Relaxed structures: InGaAl2N4

In InGaAl2N4, one N atom in 32 (next to 2 Al and 2 Ga) was replaced by O or As. All runs used one cell of 64 atoms, in which the atoms and the lattice relaxed.

InGaAl2N4 (Amm2), relaxed in r2SCAN:
{"group": "Amm2", "cell": {"a": 3.218, "b": 6.457, "c": 9.133}, "sites": [["Al", "4e", 0.5, 0.2477, 0.7503], ["Ga", "2a", 0, 0, 0.9986], ["In", "2a", 0, 0, 0.4997], ["N", "2b", 0.5, 0, 0.1305], ["N", "2b", 0.5, 0, 0.6459], ["N", "4d", 0, 0.2365, 0.8624]]}

InGaAl2N4 (Amm2), relaxed in PBEsol:
{"group": "Amm2", "cell": {"a": 3.222, "b": 6.463, "c": 9.115}, "sites": [["Al", "4e", 0.5, 0.2482, 0.7502], ["Ga", "2a", 0, 0, 0.9988], ["In", "2a", 0, 0, 0.4995], ["N", "2b", 0.5, 0, 0.1303], ["N", "2b", 0.5, 0, 0.6455], ["N", "4d", 0, 0.2364, 0.8627]]}

O substituting for N (next to 2 Al and 2 Ga) in InGaAl2N4 (Amm2), 1 in 32, relaxed in r2SCAN:
{"group": "Fmm2", "cell": {"a": 12.91, "b": 12.933, "c": 18.311}, "sites": [["Al", "8c", 0, 0.1237, 0.2502], ["Al", "8c", 0, 0.1241, 0.75], ["Al", "8c", 0, 0.1262, 0.4999], ["Al", "8c", 0, 0.1283, 0.9977], ["Al", "16e", 0.2494, 0.1244, 0.7504], ["Al", "16e", 0.25, 0.1265, 0.4997], ["Ga", "8d", 0.1237, 0, 0.6261], ["Ga", "8d", 0.1332, 0, 0.1293], ["Ga", "16e", 0.125, 0.2496, 0.3756], ["In", "8d", 0.1249, 0, 0.3752], ["In", "8d", 0.125, 0, 0.8745], ["In", "16e", 0.1253, 0.2495, 0.6249], ["N", "4a", 0, 0, 0.302], ["N", "4a", 0, 0, 0.5597], ["N", "4a", 0, 0, 0.8017], ["N", "8b", 0.25, 0.25, 0.0519], ["N", "8b", 0.25, 0.25, 0.3099], ["N", "8c", 0, 0.2489, 0.0521], ["N", "8c", 0, 0.2498, 0.3097], ["N", "8d", 0.2496, 0, 0.3018], ["N", "8d", 0.2498, 0, 0.0597], ["N", "16e", 0.1249, 0.1186, 0.1938], ["N", "16e", 0.1249, 0.1313, 0.9439], ["N", "16e", 0.125, 0.1183, 0.694], ["N", "16e", 0.125, 0.1318, 0.4441], ["O", "4a", 0, 0, 0.055]]}

O substituting for N (next to 2 Al and 2 Ga) in InGaAl2N4 (Amm2), 1 in 32, relaxed in PBEsol:
{"group": "Fmm2", "cell": {"a": 12.922, "b": 12.946, "c": 18.27}, "sites": [["Al", "8c", 0, 0.124, 0.2502], ["Al", "8c", 0, 0.1243, 0.75], ["Al", "8c", 0, 0.126, 0.4999], ["Al", "8c", 0, 0.1282, 0.9977], ["Al", "16e", 0.2494, 0.1247, 0.7504], ["Al", "16e", 0.2499, 0.1262, 0.4997], ["Ga", "8d", 0.1237, 0, 0.626], ["Ga", "8d", 0.1331, 0, 0.1291], ["Ga", "16e", 0.125, 0.2497, 0.3756], ["In", "8d", 0.1248, 0, 0.3753], ["In", "8d", 0.1251, 0, 0.8746], ["In", "16e", 0.1253, 0.2495, 0.625], ["N", "4a", 0, 0, 0.3021], ["N", "4a", 0, 0, 0.5598], ["N", "4a", 0, 0, 0.8019], ["N", "8b", 0.25, 0.25, 0.052], ["N", "8b", 0.25, 0.25, 0.31], ["N", "8c", 0, 0.249, 0.0523], ["N", "8c", 0, 0.2498, 0.3098], ["N", "8d", 0.2496, 0, 0.302], ["N", "8d", 0.2499, 0, 0.0598], ["N", "16e", 0.1249, 0.1186, 0.1936], ["N", "16e", 0.125, 0.1319, 0.4439], ["N", "16e", 0.125, 0.1313, 0.9437], ["N", "16e", 0.125, 0.1183, 0.6938], ["O", "4a", 0, 0, 0.0556]]}

O substituting for N (next to 2 Al and 2 Ga) in InGaAl2N4 (Amm2), 1 in 32, relaxed in HSE06:
{"group": "Fmm2", "cell": {"a": 12.897, "b": 12.919, "c": 18.275}, "sites": [["Al", "8c", 0, 0.1238, 0.2502], ["Al", "8c", 0, 0.1241, 0.7499], ["Al", "8c", 0, 0.1262, 0.4998], ["Al", "8c", 0, 0.1284, 0.9977], ["Al", "16e", 0.2494, 0.1244, 0.7504], ["Al", "16e", 0.2499, 0.1265, 0.4997], ["Ga", "8d", 0.1237, 0, 0.6261], ["Ga", "8d", 0.1332, 0, 0.1293], ["Ga", "16e", 0.125, 0.2496, 0.3756], ["In", "8d", 0.1249, 0, 0.3752], ["In", "8d", 0.125, 0, 0.8745], ["In", "16e", 0.1253, 0.2495, 0.6249], ["N", "4a", 0, 0, 0.3023], ["N", "4a", 0, 0, 0.5598], ["N", "4a", 0, 0, 0.802], ["N", "8b", 0.25, 0.25, 0.0522], ["N", "8b", 0.25, 0.25, 0.31], ["N", "8c", 0, 0.2489, 0.0524], ["N", "8c", 0, 0.2498, 0.3098], ["N", "8d", 0.2496, 0, 0.3022], ["N", "8d", 0.2497, 0, 0.0598], ["N", "16e", 0.1249, 0.1188, 0.1936], ["N", "16e", 0.1249, 0.131, 0.9437], ["N", "16e", 0.125, 0.1186, 0.6938], ["N", "16e", 0.125, 0.1316, 0.4438], ["O", "4a", 0, 0, 0.0555]]}

As substituting for N (next to 2 Al and 2 Ga) in InGaAl2N4 (Amm2), 1 in 32, relaxed in r2SCAN:
{"group": "Fmm2", "cell": {"a": 12.961, "b": 13.027, "c": 18.395}, "sites": [["Al", "8c", 0, 0.1206, 0.499], ["Al", "8c", 0, 0.1236, 0.7506], ["Al", "8c", 0, 0.1238, 0.2499], ["Al", "8c", 0, 0.1487, 0.9899], ["Al", "16e", 0.2462, 0.1249, 0.7516], ["Al", "16e", 0.2488, 0.127, 0.4998], ["As", "4a", 0, 0, 0.0605], ["Ga", "8d", 0.1215, 0, 0.6262], ["Ga", "8d", 0.143, 0, 0.1354], ["Ga", "16e", 0.1267, 0.2462, 0.3732], ["In", "8d", 0.1236, 0, 0.8775], ["In", "8d", 0.126, 0, 0.3732], ["In", "16e", 0.1246, 0.2491, 0.1254], ["N", "4a", 0, 0, 0.3011], ["N", "4a", 0, 0, 0.5598], ["N", "4a", 0, 0, 0.8034], ["N", "8b", 0.25, 0.25, 0.0526], ["N", "8b", 0.25, 0.25, 0.3093], ["N", "8c", 0, 0.2405, 0.5522], ["N", "8c", 0, 0.2492, 0.3093], ["N", "8d", 0.2437, 0, 0.5603], ["N", "8d", 0.2468, 0, 0.8026], ["N", "16e", 0.1235, 0.1186, 0.6939], ["N", "16e", 0.1247, 0.1301, 0.4427], ["N", "16e", 0.1282, 0.1374, 0.9405], ["N", "16e", 0.1292, 0.1215, 0.1978]]}

As substituting for N (next to 2 Al and 2 Ga) in InGaAl2N4 (Amm2), 1 in 32, relaxed in PBEsol:
{"group": "Fmm2", "cell": {"a": 12.974, "b": 13.038, "c": 18.358}, "sites": [["Al", "8c", 0, 0.1204, 0.499], ["Al", "8c", 0, 0.1239, 0.7506], ["Al", "8c", 0, 0.124, 0.2498], ["Al", "8c", 0, 0.1488, 0.9896], ["Al", "16e", 0.2461, 0.1251, 0.7516], ["Al", "16e", 0.2489, 0.1267, 0.4999], ["As", "4a", 0, 0, 0.0604], ["Ga", "8d", 0.1214, 0, 0.6261], ["Ga", "8d", 0.1432, 0, 0.1354], ["Ga", "16e", 0.1267, 0.2461, 0.3731], ["In", "8d", 0.1236, 0, 0.8777], ["In", "8d", 0.126, 0, 0.3733], ["In", "16e", 0.1247, 0.2491, 0.1254], ["N", "4a", 0, 0, 0.3013], ["N", "4a", 0, 0, 0.56], ["N", "4a", 0, 0, 0.8036], ["N", "8b", 0.25, 0.25, 0.0528], ["N", "8b", 0.25, 0.25, 0.3093], ["N", "8c", 0, 0.2404, 0.5526], ["N", "8c", 0, 0.2492, 0.3094], ["N", "8d", 0.2437, 0, 0.5604], ["N", "8d", 0.2468, 0, 0.8028], ["N", "16e", 0.1235, 0.1185, 0.6937], ["N", "16e", 0.1247, 0.1301, 0.4426], ["N", "16e", 0.1284, 0.1374, 0.9403], ["N", "16e", 0.1292, 0.1216, 0.1977]]}

As substituting for N (next to 2 Al and 2 Ga) in InGaAl2N4 (Amm2), 1 in 32, relaxed in HSE06:
{"group": "Fmm2", "cell": {"a": 12.952, "b": 13.013, "c": 18.354}, "sites": [["Al", "8c", 0, 0.1206, 0.499], ["Al", "8c", 0, 0.1237, 0.7506], ["Al", "8c", 0, 0.1238, 0.2499], ["Al", "8c", 0, 0.1489, 0.9898], ["Al", "16e", 0.2462, 0.1249, 0.7516], ["Al", "16e", 0.2489, 0.1269, 0.4998], ["As", "4a", 0, 0, 0.0604], ["Ga", "8d", 0.1214, 0, 0.6262], ["Ga", "8d", 0.1433, 0, 0.1356], ["Ga", "16e", 0.1267, 0.2462, 0.3732], ["In", "8d", 0.1236, 0, 0.8775], ["In", "8d", 0.126, 0, 0.3732], ["In", "16e", 0.1247, 0.2492, 0.1253], ["N", "4a", 0, 0, 0.3014], ["N", "4a", 0, 0, 0.5599], ["N", "4a", 0, 0, 0.8037], ["N", "8b", 0.25, 0.25, 0.0529], ["N", "8b", 0.25, 0.25, 0.3094], ["N", "8c", 0, 0.2405, 0.5526], ["N", "8c", 0, 0.2492, 0.3094], ["N", "8d", 0.2436, 0, 0.5604], ["N", "8d", 0.2469, 0, 0.8029], ["N", "16e", 0.1235, 0.1188, 0.6937], ["N", "16e", 0.1247, 0.1299, 0.4425], ["N", "16e", 0.1282, 0.1371, 0.9403], ["N", "16e", 0.1293, 0.1218, 0.1976]]}
